Relaxed structures: GaAlAs2

The Al and Ga atoms of GaAlAs2 were arranged in different patterns on the sites that they share. All patterns used one cell of 12 atoms with 6 of these sites, and the atoms and the lattice relaxed.

GaAlAs2 (P3m1), P3m1 order with 33% unlike pairs, relaxed in PBEsol (GPAW):
{"group": "P3m1", "cell": {"a": 4.01, "c": 19.808}, "sites": [["Al", "1b", "1/3", "2/3", 0.4998], ["Al", "1b", "1/3", "2/3", 0.8333], ["Al", "1c", "2/3", "1/3", 0.3334], ["As", "1b", "1/3", "2/3", 0.0416], ["As", "1b", "1/3", "2/3", 0.3751], ["As", "1b", "1/3", "2/3", 0.7085], ["As", "1c", "2/3", "1/3", 0.2087], ["As", "1c", "2/3", "1/3", 0.5412], ["As", "1c", "2/3", "1/3", 0.8746], ["Ga", "1b", "1/3", "2/3", 0.1663], ["Ga", "1c", "2/3", "1/3", 0.666], ["Ga", "1c", "2/3", "1/3", 0.9995]]}

GaAlAs2 (P3m1), P3m1 order with 50% unlike pairs, relaxed in PBEsol (GPAW):
{"group": "P3m1", "cell": {"a": 4.011, "c": 6.603}, "sites": [["Al", "1a", 0, 0, 0.4993], ["As", "1a", 0, 0, 0.8736], ["As", "1b", "1/3", "2/3", 0.3756], ["Ga", "1b", "1/3", "2/3", 0.0013]]}

GaAlAs2 (P3m1), P3m1 order with 17% unlike pairs, relaxed in PBEsol (GPAW):
{"group": "P3m1", "cell": {"a": 4.01, "c": 19.808}, "sites": [["Al", "1b", "1/3", "2/3", 0.5003], ["Al", "1b", "1/3", "2/3", 0.8332], ["Al", "1c", "2/3", "1/3", 0.6666], ["As", "1b", "1/3", "2/3", 0.0416], ["As", "1b", "1/3", "2/3", 0.3757], ["As", "1b", "1/3", "2/3", 0.7085], ["As", "1c", "2/3", "1/3", 0.2084], ["As", "1c", "2/3", "1/3", 0.542], ["As", "1c", "2/3", "1/3", 0.8746], ["Ga", "1b", "1/3", "2/3", 0.1665], ["Ga", "1c", "2/3", "1/3", 0.3332], ["Ga", "1c", "2/3", "1/3", 0.9995]]}
